Relaxed structures: AlCl3

Sheets with different numbers of (0001) layers were taken from layered AlCl3, stacked as in the bulk. Each sheet stands free in vacuum, and its atoms and in-plane lattice relaxed.

AlCl3 (R-3), relaxed in HSE06+D3 (VASP):
{"group": "R-3", "cell": {"a": 5.943, "c": 18.093}, "sites": [["Al", "6c", 0, 0, 0.1666], ["Cl", "18f", 0.0002, 0.6394, 0.4269]]}

A sheet of AlCl3 (R-3), 1 layer, relaxed in HSE06+D3 (VASP):
8
Lattice="5.9519 0 0 -2.9759 5.1545 0 0 0 15.6793" pbc="T T F"
Cl 1.9 0.146 6.515
Cl 4.876 1.573 6.515
Cl 2.152 3.436 6.515
Al 0 0 7.84
Al 2.976 1.718 7.84
Cl 4.052 0.146 9.165
Cl 1.076 1.573 9.165
Cl 3.8 3.436 9.165

A sheet of AlCl3 (R-3), 1 layer, relaxed in rVV10 (our DFT code):
8
Lattice="5.9895 0 0 -2.9948 5.1871 0 0 0 15.6793" pbc="T T F"
Cl 1.923 0.128 6.497
Cl 4.917 1.601 6.497
Cl 2.144 3.458 6.497
Al 0 0 7.84
Al 2.995 1.729 7.84
Cl 4.067 0.128 9.182
Cl 1.072 1.601 9.182
Cl 3.845 3.458 9.182

A sheet of AlCl3 (R-3), 1 layer, relaxed in r2SCAN+D3(BJ) (our DFT code):
8
Lattice="5.9347 0 0 -2.9673 5.1396 0 0 0 15.6793" pbc="T T F"
Cl 1.903 0.13 6.513
Cl 4.871 1.583 6.513
Cl 2.128 3.426 6.513
Al 0 0 7.84
Al 2.967 1.713 7.84
Cl 4.031 0.13 9.166
Cl 1.064 1.583 9.166
Cl 3.807 3.426 9.166

A sheet of AlCl3 (R-3), 1 layer, relaxed in r2SCAN+rVV10 (our DFT code):
8
Lattice="5.9287 0 0 -2.9643 5.1344 0 0 0 15.6793" pbc="T T F"
Cl 1.903 0.127 6.514
Cl 4.867 1.585 6.514
Cl 2.123 3.423 6.514
Al 0 0 7.84
Al 2.964 1.711 7.84
Cl 4.026 0.127 9.166
Cl 1.061 1.585 9.166
Cl 3.806 3.423 9.166

A sheet of AlCl3 (R-3), 2 layers, relaxed in HSE06+D3 (VASP):
16
Lattice="5.9486 0 0 -2.9743 5.1517 0 0 0 21.4553" pbc="T T F"
Cl 1.899 0.145 6.393
Cl 4.873 1.572 6.393
Cl 2.15 3.434 6.393
Al 0 0 7.718
Al 2.974 1.717 7.718
Cl 4.049 0.143 9.04
Cl 1.074 1.573 9.04
Cl 3.8 3.435 9.04
Cl -1.074 1.861 12.415
Cl 1.9 3.291 12.415
Cl -0.826 5.151 12.415
Al 2.974 1.717 13.737
Al 0 3.434 13.738
Cl 3.798 0 15.062
Cl 1.075 1.862 15.062
Cl -1.899 3.289 15.062

A sheet of AlCl3 (R-3), 2 layers, relaxed in rVV10 (our DFT code):
16
Lattice="5.9848 0 0 -2.9924 5.183 0 0 0 21.4553" pbc="T T F"
Cl 1.922 0.127 6.488
Cl 4.914 1.601 6.488
Cl 2.141 3.455 6.488
Al 0 0 7.829
Al 2.992 1.728 7.831
Cl 4.062 0.121 9.17
Cl 1.066 1.605 9.17
Cl 3.85 3.457 9.17
Cl -1.066 1.85 12.285
Cl 1.923 3.335 12.285
Cl -0.857 5.181 12.285
Al 2.992 1.728 13.624
Al 0 3.455 13.626
Cl 3.844 0.001 14.968
Cl 1.071 1.854 14.968
Cl 4.062 3.329 14.968

A sheet of AlCl3 (R-3), 2 layers, relaxed in r2SCAN+D3(BJ) (our DFT code):
16
Lattice="5.929 0 0 -2.9645 5.1347 0 0 0 21.4553" pbc="T T F"
Cl 1.903 0.128 6.477
Cl 4.866 1.584 6.477
Cl 2.124 3.423 6.477
Al 0 0 7.803
Al 2.965 1.712 7.805
Cl 4.026 0.125 9.128
Cl 1.059 1.586 9.128
Cl 3.808 3.424 9.128
Cl -1.059 1.837 12.327
Cl 1.903 3.299 12.327
Cl -0.844 5.133 12.327
Al 2.965 1.712 13.651
Al 0 3.423 13.652
Cl 3.805 0 14.978
Cl 1.063 1.84 14.978
Cl -1.903 3.295 14.978

A sheet of AlCl3 (R-3), 2 layers, relaxed in r2SCAN+rVV10 (our DFT code):
16
Lattice="5.924 0 0 -2.962 5.1303 0 0 0 21.4553" pbc="T T F"
Cl 1.903 0.125 6.49
Cl 4.864 1.585 6.49
Cl 2.119 3.42 6.49
Al 0 0 7.815
Al 2.962 1.71 7.817
Cl 4.021 0.121 9.141
Cl 1.056 1.588 9.141
Cl 3.809 3.422 9.141
Cl -1.056 1.832 12.314
Cl 1.903 3.3 12.314
Cl -0.847 5.129 12.314
Al 2.962 1.71 13.639
Al 0 3.42 13.64
Cl 3.805 0 14.966
Cl 1.06 1.835 14.966
Cl -1.903 3.295 14.966

A sheet of AlCl3 (R-3), 3 layers, relaxed in HSE06+D3 (VASP):
24
Lattice="5.9476 0 0 -2.9738 5.1508 0 0 0 27.2312" pbc="T T F"
Cl 1.899 0.145 6.265
Cl 4.873 1.572 6.265
Cl 2.15 3.434 6.265
Al 0 0 7.589
Al 2.974 1.717 7.59
Cl 4.048 0.143 8.912
Cl 1.073 1.573 8.912
Cl 3.8 3.435 8.912
Cl -1.073 1.86 12.294
Cl 1.899 3.291 12.294
Cl -0.826 5.15 12.294
Al 2.974 1.717 13.615
Al 0 3.434 13.616
Cl 3.8 0.001 14.937
Cl 1.075 1.859 14.937
Cl 4.047 3.29 14.937
Cl -0.826 1.716 18.319
Cl 1.9 3.577 18.319
Cl -1.075 5.008 18.319
Al 0 0 19.642
Al 0 3.434 19.641
Cl 0.824 1.717 20.966
Cl -1.899 3.579 20.966
Cl 1.075 5.006 20.966

A sheet of AlCl3 (R-3), 3 layers, relaxed in rVV10 (our DFT code):
24
Lattice="5.9827 0 0 -2.9914 5.1812 0 0 0 27.2312" pbc="T T F"
Cl 1.922 0.126 6.448
Cl 4.912 1.601 6.448
Cl 2.14 3.454 6.448
Al 0 0 7.791
Al 2.991 1.727 7.792
Cl 4.06 0.121 9.133
Cl 1.066 1.605 9.133
Cl 3.848 3.456 9.133
Cl -1.065 1.849 12.274
Cl 1.922 3.334 12.274
Cl -0.857 5.179 12.274
Al 2.991 1.727 13.614
Al 0 3.454 13.617
Cl 3.848 0.002 14.957
Cl 1.069 1.847 14.957
Cl 4.057 3.332 14.957
Cl -0.857 1.725 18.098
Cl 1.926 3.576 18.098
Cl -1.069 5.061 18.098
Al 0 0 19.441
Al 0 3.454 19.439
Cl 0.851 1.728 20.783
Cl -1.921 3.58 20.783
Cl 1.069 5.055 20.783

A sheet of AlCl3 (R-3), 3 layers, relaxed in r2SCAN+D3(BJ) (our DFT code):
24
Lattice="5.9269 0 0 -2.9635 5.1329 0 0 0 27.2312" pbc="T T F"
Cl 1.902 0.128 6.444
Cl 4.865 1.583 6.444
Cl 2.123 3.421 6.444
Al 0 0 7.77
Al 2.963 1.711 7.771
Cl 4.024 0.124 9.095
Cl 1.059 1.586 9.095
Cl 3.807 3.423 9.095
Cl -1.058 1.836 12.292
Cl 1.902 3.298 12.292
Cl -0.844 5.131 12.292
Al 2.963 1.711 13.614
Al 0 3.422 13.617
Cl 3.807 0.002 14.94
Cl 1.061 1.835 14.94
Cl 4.022 3.296 14.94
Cl -0.844 1.71 18.136
Cl 1.905 3.547 18.136
Cl -1.061 5.009 18.136
Al 0 0 19.461
Al 0 3.422 19.46
Cl 0.84 1.711 20.787
Cl -1.902 3.549 20.787
Cl 1.061 5.005 20.787

A sheet of AlCl3 (R-3), 3 layers, relaxed in r2SCAN+rVV10 (our DFT code):
24
Lattice="5.9229 0 0 -2.9614 5.1293 0 0 0 27.2312" pbc="T T F"
Cl 1.903 0.125 6.475
Cl 4.863 1.585 6.475
Cl 2.119 3.419 6.475
Al 0 0 7.801
Al 2.961 1.71 7.802
Cl 4.02 0.12 9.127
Cl 1.056 1.588 9.127
Cl 3.809 3.421 9.127
Cl -1.055 1.832 12.291
Cl 1.903 3.3 12.291
Cl -0.847 5.127 12.291
Al 2.961 1.71 13.614
Al 0 3.42 13.617
Cl 3.809 0.002 14.94
Cl 1.059 1.83 14.94
Cl 4.017 3.298 14.94
Cl -0.847 1.708 18.105
Cl 1.906 3.541 18.105
Cl -1.058 5.009 18.105
Al 0 0 19.43
Al 0 3.42 19.429
Cl 0.843 1.71 20.756
Cl -1.902 3.544 20.756
Cl 1.059 5.004 20.756

A sheet of AlCl3 (R-3), 4 layers, relaxed in HSE06+D3 (VASP):
32
Lattice="5.9456 0 0 -2.9728 5.149 0 0 0 33.0071" pbc="T T F"
Cl 1.899 0.144 6.117
Cl 4.872 1.573 6.117
Cl 2.148 3.432 6.117
Al 0 0 7.441
Al 2.973 1.716 7.442
Cl 4.046 0.142 8.764
Cl 1.072 1.574 8.764
Cl 3.8 3.433 8.764
Cl -1.072 1.859 12.16
Cl 1.899 3.291 12.16
Cl -0.827 5.148 12.16
Al 2.973 1.716 13.481
Al 0 3.433 13.483
Cl 3.8 0.001 14.804
Cl 1.074 1.858 14.804
Cl 4.045 3.29 14.804
Cl -0.827 1.715 18.203
Cl 1.901 3.575 18.203
Cl -1.074 5.008 18.203
Al 0 0 19.526
Al 0 3.433 19.524
Cl 0.827 1.717 20.848
Cl -1.899 3.574 20.848
Cl 1.072 5.007 20.848
Cl 1.901 0.142 24.243
Cl 4.872 1.575 24.243
Cl 2.146 3.432 24.243
Al 0 0 25.565
Al 2.973 1.716 25.566
Cl 4.047 0.144 26.89
Cl 1.074 1.573 26.89
Cl 3.798 3.433 26.89

A sheet of AlCl3 (R-3), 4 layers, relaxed in rVV10 (our DFT code):
32
Lattice="5.9815 0 0 -2.9907 5.1801 0 0 0 33.0071" pbc="T T F"
Cl 1.922 0.126 6.428
Cl 4.912 1.601 6.428
Cl 2.139 3.453 6.428
Al 0 0 7.77
Al 2.991 1.727 7.772
Cl 4.059 0.12 9.112
Cl 1.065 1.605 9.112
Cl 3.848 3.455 9.112
Cl -1.065 1.849 12.25
Cl 1.922 3.334 12.25
Cl -0.857 5.178 12.25
Al 2.991 1.727 13.589
Al 0 3.453 13.593
Cl 3.848 0.002 14.932
Cl 1.069 1.846 14.932
Cl 4.056 3.331 14.932
Cl -0.857 1.724 18.075
Cl 1.926 3.575 18.075
Cl -1.069 5.06 18.075
Al 0 0 19.418
Al 0 3.453 19.414
Cl 0.857 1.729 20.757
Cl -1.922 3.573 20.757
Cl 1.065 5.058 20.757
Cl 1.925 0.122 23.895
Cl 4.913 1.607 23.895
Cl 2.134 3.452 23.895
Al 0 0 25.236
Al 2.991 1.727 25.237
Cl 4.061 0.125 26.58
Cl 1.069 1.601 26.58
Cl 3.842 3.454 26.58

A sheet of AlCl3 (R-3), 4 layers, relaxed in r2SCAN+D3(BJ) (our DFT code):
32
Lattice="5.9259 0 0 -2.963 5.132 0 0 0 33.0071" pbc="T T F"
Cl 1.902 0.128 6.423
Cl 4.864 1.583 6.423
Cl 2.122 3.421 6.423
Al 0 0 7.749
Al 2.963 1.711 7.751
Cl 4.024 0.124 9.074
Cl 1.058 1.586 9.074
Cl 3.807 3.423 9.074
Cl -1.058 1.836 12.264
Cl 1.902 3.298 12.264
Cl -0.844 5.13 12.264
Al 2.963 1.711 13.587
Al 0 3.421 13.59
Cl 3.807 0.002 14.912
Cl 1.061 1.834 14.912
Cl 4.021 3.296 14.912
Cl -0.844 1.709 18.095
Cl 1.905 3.546 18.095
Cl -1.061 5.009 18.095
Al 0 0 19.42
Al 0 3.421 19.417
Cl 0.844 1.713 20.743
Cl -1.902 3.545 20.743
Cl 1.058 5.007 20.743
Cl 1.905 0.125 23.933
Cl 4.865 1.587 23.933
Cl 2.119 3.42 23.933
Al 0 0 25.256
Al 2.963 1.711 25.258
Cl 4.025 0.127 26.584
Cl 1.061 1.583 26.584
Cl 3.803 3.422 26.584

A sheet of AlCl3 (R-3), 4 layers, relaxed in r2SCAN+rVV10 (our DFT code):
32
Lattice="5.9221 0 0 -2.9611 5.1287 0 0 0 33.0071" pbc="T T F"
Cl 1.902 0.125 6.461
Cl 4.863 1.585 6.461
Cl 2.118 3.419 6.461
Al 0 0 7.786
Al 2.961 1.71 7.788
Cl 4.019 0.12 9.112
Cl 1.055 1.588 9.112
Cl 3.808 3.421 9.112
Cl -1.055 1.831 12.277
Cl 1.903 3.299 12.277
Cl -0.848 5.127 12.277
Al 2.961 1.71 13.6
Al 0 3.419 13.604
Cl 3.809 0.002 14.926
Cl 1.058 1.829 14.926
Cl 4.016 3.298 14.926
Cl -0.848 1.707 18.081
Cl 1.906 3.541 18.081
Cl -1.058 5.009 18.081
Al 0 0 19.407
Al 0 3.419 19.403
Cl 0.848 1.712 20.73
Cl -1.903 3.539 20.73
Cl 1.055 5.007 20.73
Cl 1.906 0.122 23.895
Cl 4.864 1.589 23.895
Cl 2.114 3.418 23.895
Al 0 0 25.219
Al 2.961 1.71 25.221
Cl 4.02 0.124 26.546
Cl 1.059 1.585 26.546
Cl 3.804 3.42 26.546
